CsKMnCl4Br2 (I-4m2)

CsKMnCl4Br2 was modelled from K2MnCl4Br2 (I4/mmm) by replacing 50% of the K by Cs in an ordered pattern.

How was it computed?
Structure relaxed by PBEsol in the program VASP. Also run on that structure: the hybrid HSE06 (VASP). Relaxed separately: the machine-learned potential MACE-MPA-0.

Computing times, on virtual CPUs of a shared AMD EPYC server
Method | k-points | One run
PBEsol (VASP) | 5×5×5 | not given
TM (VASP) | 5×5×5 | not given
r2SCAN (Quantum ESPRESSO) | 5×5×5 | 14 min on 12 CPUs
HSE06 (VASP) | 3×3×3 | not given
MACE-MPA-0 | n/a | under 1 s on 1 CPU
PBEsol+DMFT (w2dynamics) | 6×6×6 | not given
One run is the wall time to compute the 9-atom cell from scratch, at fixed geometry with those k-points, plus any analysis of its bands, orbitals and charges, which differs between methods. DMFT's k-points and times are for primitive cells, which can have fewer atoms, and one run covers its bands and all the iterations of its loop.

The formation energy's elemental references include the Br2 molecule and antiferromagnetic fcc Mn. Bulk CsKMnCl4Br2 was computed with parallel spins. At its relaxed geometry under PBEsol, one antiparallel start ends within 15 meV per magnetic atom, so the true order is left open.

Where are the atoms?
The crystal is tetragonal (I-4m2). Its primitive cell in extended XYZ format, in Å:
9
Lattice="4.9225 0 5.0744 4.9225 0 -5.0744 -4.9225 5.0744 0" pbc="T T T"
Cl 0 2.257 0
Cl 4.922 2.817 0
Cl 4.922 0 -2.817
Cl 4.922 0 2.817
Cs 2.461 2.537 2.537
K 2.461 2.537 -2.537
Mn 0 0 0
Br 2.438 0 0
Br 7.407 0 0

What does the calculation predict?
Method | Band gap (eV) | Formation energy (eV/atom) | Spin moment per atom (μB) | Volume per atom (Å³)
PBEsol | 0.80 | −1.425 | 0.33 | 28.17
HSE06 | 1.39 | n/a | 0.33 | n/a
MACE-MPA-0 | n/a | −1.489 | n/a | 31.74

In PBEsol the valence edge is mainly Br p and Cl p; the conduction edge is mainly Mn d and Br p. Dynamical mean-field theory (PBEsol+DMFT in w2dynamics; U = 6.8 eV and J = 0.76 eV on Mn d; a static U of 3 eV on Br p and 4 eV on Cl p) describes the paramagnet at 600 K. Such results depend on U and J, and a gap is typically 0.6 eV off. The paramagnet is an insulator, whose states are 4% Mn d just below the gap and 42% just above. It has a gap of about 1.4 eV and unscreened d moments of up to 3.3 μB.

What is known of its stability?
At 0 K, MACE-MPA-0 finds no imaginary vibration in a supercell of 72 atoms. Its PBEsol energy of mixing from K2MnCl4Br2 and Cs2MnCl4Br2 in the I4/mmm structure is +6 meV/atom.